Computed properties of Be3Zn3SeTe5 (P3m1)

The starting structure is that of ZnTe (P6_3mc), with 1/6 of the Te replaced by Se and 1/2 of the Zn replaced by Be in one ordered arrangement.

We optimised the atoms and lattice with plane-wave r2SCAN in our DFT code, keeping the symmetry. We then ran the hybrid HSE06 (VASP) on the result.

Computing times, on virtual CPUs of a shared AMD EPYC server
Method | k-points | One run
r2SCAN (our DFT code) | 8×8×1 | 73 s on 1 CPU
r2SCAN+SOC (our DFT code) | 8×8×1 | 1.8 min on 2 CPUs
B3LYP (VASP) | 4×4×1 | not given
HSE06 (VASP) | 4×4×1 | not given
One run is the wall time to compute the 12-atom cell from scratch, at fixed geometry with those k-points, plus any analysis of its bands, orbitals and charges, which differs between methods.

Spin-orbit coupling is left out of the properties listed below, though the crystal holds Te. For the thermal conductivity, force constants were fitted to randomly displaced supercells, with k-meshes of their own, for the phonons' Boltzmann equation with three-phonon, four-phonon and isotope scattering. The crystal is perfect, ordered and at its 0 K volume, and conduction and scattering by electrons are left out. With r2SCAN or PBEsol, half of about 90 measured crystals came within a fifth and nine in ten within a factor of 2, not counting the softest and most anharmonic, for which no value is given. A random alloy can conduct several times less than an ordered one, and tens of times less if its masses differ widely. A learned potential lacks long-range dipole forces, and is typically 10 to 25% from DFT.

The crystal is trigonal (P3m1). Its primitive cell in POSCAR format:
Be3Zn3SeTe5
1.0
4.0986 0 0
-2.0493 3.5495 0
0 0 20.3148
Be Zn Se Te
3 3 1 5
Direct
0 0 0.179
0 0 0.4982
0.6667 0.3333 0.6588
0.6667 0.3333 0.0097
0.6667 0.3333 0.329
0 0 0.8301
0 0 0.2893
0.6667 0.3333 0.139
0.6667 0.3333 0.4591
0 0 0.6195
0.6667 0.3333 0.7793
0 0 0.9589

Property | r2SCAN | HSE06
Band gap (eV) | 1.48 | 1.94
Formation energy (eV/atom) | −0.536 | n/a
Volume per atom (Å³) | 24.63 | n/a
Mean lattice thermal conductivity at 300 K (W/(m K)) | 13.56 | n/a

In r2SCAN the gap is direct; the valence edge is mainly Te p. LDA in the program GPAW disagrees on the band gap, giving 0.87 eV. Local-orbital LDA in the program GPAW disagrees on the band gap, giving 0.94 eV.

At 0 K, r2SCAN finds no imaginary vibration at the zone centre.